Relaxed structures: BiVO4

In BiVO4, one Bi atom in 4 was replaced by Co, Ni or Nb. All runs used one cell of 24 atoms, in which the atoms and the lattice relaxed.

Co substituting for Bi in BiVO4 (I41/a), 1 in 4, spin-polarized, relaxed in r2SCAN:
24
Lattice="-0.0083 -5.8991 3.59 -0.0083 5.8991 3.59 -7.0579 0 0.0478" pbc="T T T"
O -2.249 0.573 0.522
V -4.413 -1.454 0.927
O -6.577 0.573 1.332
O -4.74 2.393 2.299
O -4.031 -0.581 2.367
O -1.2 -3.322 2.518
V -6.236 1.564 2.676
V -2.599 -4.335 2.769
Bi -2.778 1.31 2.789
O -0.577 2.577 2.879
O -4.095 -3.506 3.146
O -1.193 -0.575 3.17
O -5.877 0.706 4.068
O -6.267 -2.194 4.224
O -3.038 3.477 4.173
Co -4.422 -2.115 4.517
V -0.893 -1.567 4.493
Bi -0.893 4.333 4.493
O -2.576 -2.194 4.811
O -5.805 3.477 4.862
O -2.966 0.706 4.966
O -0.592 -0.575 5.817
Bi -6.065 1.31 6.246
O -4.812 -0.581 6.668

Co substituting for Bi in BiVO4 (I41/a), 1 in 4, spin-polarized, relaxed in PBEsol:
24
Lattice="-0.0157 -5.8492 3.5708 -0.0157 5.8492 3.5708 -7.062 0 0.062" pbc="T T T"
O -2.245 0.551 0.549
V -4.418 -1.451 0.931
O -6.591 0.551 1.314
O -4.752 2.38 2.297
O -4.05 -0.573 2.365
O -1.19 -3.283 2.555
V -6.25 1.555 2.66
V -2.601 -4.294 2.774
Bi -2.771 1.328 2.782
O -0.599 2.566 2.817
O -4.1 -3.47 3.137
O -1.21 -0.575 3.152
O -5.916 0.692 4.051
O -6.269 -2.182 4.202
O -3.038 3.43 4.166
Co -4.433 -2.098 4.502
V -0.902 -1.582 4.471
Bi -0.902 4.335 4.471
O -2.598 -2.182 4.802
O -5.829 3.43 4.839
O -2.95 0.692 4.954
O -0.595 -0.575 5.791
Bi -6.096 1.328 6.223
O -4.817 -0.573 6.64

Co substituting for Bi in BiVO4 (I41/a), 1 in 4, spin-polarized, relaxed in r2SCAN+rVV10:
24
Lattice="-0.0172 -5.8134 3.5566 -0.0172 5.8134 3.5566 -7.0653 0 0.0647" pbc="T T T"
O -2.271 0.517 0.555
V -4.42 -1.435 0.93
O -6.569 0.517 1.304
O -4.763 2.372 2.274
O -4.063 -0.589 2.398
O -1.206 -3.278 2.554
V -6.245 1.533 2.648
V -2.612 -4.28 2.767
Bi -2.791 1.326 2.774
O -0.586 2.536 2.797
O -4.094 -3.442 3.142
O -1.212 -0.558 3.135
O -5.894 0.677 4.039
O -6.282 -2.159 4.172
O -3.052 3.408 4.165
Co -4.437 -2.008 4.486
V -0.905 -1.564 4.454
Bi -0.905 4.323 4.454
O -2.593 -2.159 4.801
O -5.822 3.408 4.807
O -2.981 0.677 4.933
O -0.598 -0.558 5.772
Bi -6.083 1.326 6.198
O -4.811 -0.589 6.575

Ni substituting for Bi in BiVO4 (I41/a), 1 in 4, spin-polarized, relaxed in r2SCAN:
24
Lattice="0.0162 -5.755 3.5687 0.0162 5.755 3.5687 -7.1062 0 -0.0014" pbc="T T T"
O -2.28 0.546 0.533
V -4.437 -1.395 0.891
O -6.594 0.546 1.249
O -1.191 -3.343 2.344
O -4.075 -0.531 2.325
O -4.772 2.396 2.259
V -6.234 1.508 2.641
V -2.624 -4.247 2.71
Bi -2.732 1.381 2.731
O -0.561 2.412 3.009
O -4.086 -3.359 3.092
O -1.221 -0.516 3.073
O -5.847 0.627 4.015
O -6.481 -2.312 4.128
O -3.009 3.404 4.119
Ni -4.421 -1.996 4.46
V -0.868 -1.484 4.461
Bi -0.868 4.31 4.461
O -2.361 -2.312 4.792
O -5.833 3.404 4.801
O -2.995 0.627 4.905
O -0.515 -0.516 5.849
Bi -6.111 1.381 6.189
O -4.767 -0.531 6.595

Ni substituting for Bi in BiVO4 (I41/a), 1 in 4, spin-polarized, relaxed in PBEsol:
24
Lattice="0.0131 -5.7517 3.5646 0.0131 5.7517 3.5646 -7.0891 0 0.0046" pbc="T T T"
O -2.268 0.548 0.538
V -4.427 -1.398 0.894
O -6.587 0.548 1.25
O -4.065 -0.531 2.325
O -4.751 2.407 2.262
O -1.173 -3.312 2.384
V -6.233 1.522 2.626
V -2.609 -4.229 2.727
Bi -2.726 1.383 2.744
O -0.58 2.44 2.964
O -4.09 -3.345 3.09
O -1.21 -0.532 3.098
O -5.849 0.644 3.996
O -6.411 -2.307 4.131
O -3.005 3.389 4.127
Ni -4.414 -2.06 4.459
V -0.87 -1.522 4.456
Bi -0.87 4.308 4.456
O -2.418 -2.307 4.786
O -5.824 3.389 4.791
O -2.98 0.644 4.922
O -0.53 -0.532 5.815
Bi -6.102 1.383 6.173
O -4.763 -0.531 6.593

Ni substituting for Bi in BiVO4 (I41/a), 1 in 4, spin-polarized, relaxed in r2SCAN+rVV10:
24
Lattice="0.0155 -5.707 3.5479 0.0155 5.707 3.5479 -7.0951 0 0" pbc="T T T"
O -2.29 0.526 0.54
V -4.431 -1.387 0.887
Bi -0.883 -1.427 0.887
O -6.572 0.526 1.234
O -4.767 2.386 2.241
O -1.185 -3.314 2.34
O -4.078 -0.538 2.335
V -6.221 1.495 2.627
V -2.625 -4.212 2.695
Bi -2.732 1.378 2.713
O -0.565 2.393 2.982
O -4.079 -3.321 3.08
O -1.22 -0.499 3.051
O -5.833 0.606 3.994
O -6.468 -2.292 4.099
O -3.005 3.361 4.108
Ni -4.415 -1.933 4.435
V -0.868 -1.47 4.435
O -2.362 -2.292 4.771
O -5.825 3.361 4.762
O -2.997 0.606 4.875
O -0.515 -0.499 5.819
Bi -6.098 1.378 6.157
O -4.753 -0.538 6.535

Nb substituting for Bi in BiVO4 (I41/a), 1 in 4, spin-polarized, relaxed in r2SCAN:
24
Lattice="0.013 -5.6819 3.5574 0.0088 5.6826 3.5585 -7.1101 0.0026 0.0092" pbc="T T T"
O -2.556 0.365 0.541
Bi -0.893 -1.387 0.886
V -4.444 -1.344 0.892
O -6.354 0.379 1.245
O -4.8 2.358 2.177
O -1.28 -3.319 2.572
O -4.068 -0.736 2.639
V -6.177 1.422 2.612
V -2.713 -4.268 2.732
Bi -2.719 1.416 2.773
O -0.5 2.369 2.769
O -1.205 -0.464 3.048
O -4.085 -3.328 3.167
O -5.749 0.563 4.048
O -6.27 -2.082 4.073
O -3.04 3.316 4.141
V -0.881 -1.466 4.445
Nb -4.436 -1.456 4.452
O -2.606 -2.081 4.829
O -3.133 0.56 4.85
O -5.832 3.319 4.761
O -0.564 -0.463 5.845
Bi -6.16 1.419 6.129
O -4.81 -0.735 6.264

Nb substituting for Bi in BiVO4 (I41/a), 1 in 4, spin-polarized, relaxed in PBEsol:
24
Lattice="0.0085 -5.5918 3.551 0.0078 5.5915 3.5506 -7.0909 0.0005 0.0147" pbc="T T T"
O -2.563 0.353 0.547
Bi -0.893 -1.392 0.887
V -4.438 -1.295 0.894
O -6.316 0.354 1.242
O -4.779 2.345 2.164
O -1.27 -3.24 2.559
O -4.047 -0.705 2.609
V -6.154 1.394 2.634
V -2.714 -4.198 2.707
Bi -2.735 1.4 2.729
O -0.508 2.352 2.768
O -1.163 -0.451 3.072
O -4.089 -3.247 3.177
O -6.289 -2.073 4.068
O -5.701 0.511 4.06
O -3.06 3.247 4.175
V -0.885 -1.464 4.438
Nb -4.43 -1.411 4.445
O -5.799 3.246 4.716
O -2.571 -2.072 4.823
O -3.16 0.511 4.831
O -0.607 -0.451 5.804
Bi -6.126 1.4 6.162
O -4.814 -0.705 6.281

Nb substituting for Bi in BiVO4 (I41/a), 1 in 4, spin-polarized, relaxed in r2SCAN+rVV10:
24
Lattice="0.0051 -5.6302 3.5482 0.0047 5.6296 3.5473 -7.0987 0.0002 0.0211" pbc="T T T"
O -2.558 0.359 0.541
Bi -0.895 -1.381 0.888
V -4.444 -1.331 0.898
O -6.331 0.359 1.255
O -4.793 2.341 2.179
O -1.284 -3.27 2.584
O -4.057 -0.718 2.629
V -6.165 1.405 2.621
V -2.718 -4.226 2.723
O -0.5 2.36 2.739
Bi -2.717 1.4 2.758
O -1.198 -0.451 3.045
O -4.09 -3.288 3.165
O -6.268 -2.071 4.064
O -5.733 0.538 4.055
O -3.042 3.271 4.148
V -0.89 -1.471 4.435
Nb -4.439 -1.43 4.445
O -5.836 3.271 4.742
O -2.611 -2.071 4.828
O -3.146 0.538 4.836
O -0.582 -0.452 5.826
Bi -6.162 1.4 6.134
O -4.821 -0.718 6.263
